Computed properties of Sr2Pd6Ga (C2/m)

Sr2Pd6Ga was built from Ca2Pd6Ga (C2/m) by replacing Ca by Sr.

Method
We optimised the atoms and lattice with plane-wave r2SCAN, keeping the symmetry. For comparison we relaxed it with the hybrid HSE06, PBEsol and the machine-learned potential PET-OMAD-S.

Computing times, on virtual CPUs of a shared AMD EPYC server
Method | k-points | One run
r2SCAN | 7×7×6 | 2.4 min on 1 CPU
PBEsol | 7×7×6 | 66 s on 1 CPU
HSE06 | 7×7×6 | 64 s on 8 CPUs
HISS | 7×7×6 | 66 s on 8 CPUs
PET-OMAD-S | n/a | under 1 s on 1 CPU
One run is the wall time to compute the 9-atom cell from scratch, at fixed geometry with those k-points, plus any analysis of its bands, orbitals and charges, which differs between methods.

HSE06 tends to make a metal's bands too wide and its moments too large, so a GGA is often nearer to measurement. The density of states is a broadened average over interpolated bands, and can be 20% or more from the value at the Fermi level itself.

Structure
The crystal is monoclinic (C2/m). Its primitive cell in extended XYZ format, in Å:
9
Lattice="4.9877 -2.8938 -0.0273 4.9877 2.8938 -0.0273 -1.5808 0 5.9746" pbc="T T T"
Sr 3.33 0 0.986
Sr 5.064 0 4.934
Ga 0 0 0
Pd 0.072 0 4.092
Pd 8.322 0 1.828
Pd 5.856 -1.42 1.855
Pd 2.539 1.42 4.065
Pd 2.539 -1.42 4.065
Pd 5.856 1.42 1.855

Properties
Property | r2SCAN | HSE06 | PBEsol | PET-OMAD-S
Formation energy (eV/atom) | −0.622 | −0.737 | −0.563 | −0.566
Volume per atom (Å³) | 19.14 | 19.33 | 18.61 | 18.59
Bulk modulus (GPa) | 98 | n/a | 104 | 100
Density of states within 0.4 eV of E_F (states/eV per atom) | 0.33 | 0.25 | 0.39 | n/a
Shear modulus (GPa) | 35 | n/a | 37 | 36
Debye temperature from elasticity (K) | 252 | n/a | 258 | 256

It has no band gap in r2SCAN. It has none in HSE06 or HISS either.

Stability
At 0 K, PBEsol finds no imaginary vibration at the zone centre.